Relaxed structures: CuInSe2

Hydrostatic pressure was applied to CuInSe2. The atoms and the lattice relaxed at each pressure.

CuInSe2 (P-4m2), at 0.5 GPa, relaxed in PBEsol (ABINIT):
{"group": "P-4m2", "cell": {"a": 4.091, "c": 5.726}, "sites": [["Cu", "1a", 0, 0, 0], ["In", "1c", 0.5, 0.5, 0.5], ["Se", "2g", 0, 0.5, 0.7835]]}

CuInSe2 (P-4m2), at 1 GPa, relaxed in PBEsol (ABINIT):
{"group": "P-4m2", "cell": {"a": 4.081, "c": 5.71}, "sites": [["Cu", "1a", 0, 0, 0], ["In", "1c", 0.5, 0.5, 0.5], ["Se", "2g", 0, 0.5, 0.7837]]}

CuInSe2 (P-4m2), at 1.5 GPa, relaxed in PBEsol (ABINIT):
{"group": "P-4m2", "cell": {"a": 4.072, "c": 5.696}, "sites": [["Cu", "1a", 0, 0, 0], ["In", "1c", 0.5, 0.5, 0.5], ["Se", "2g", 0, 0.5, 0.7838]]}

CuInSe2 (P-4m2), at 2 GPa, relaxed in PBEsol (ABINIT):
{"group": "P-4m2", "cell": {"a": 4.062, "c": 5.683}, "sites": [["Cu", "1a", 0, 0, 0], ["In", "1c", 0.5, 0.5, 0.5], ["Se", "2g", 0, 0.5, 0.7839]]}
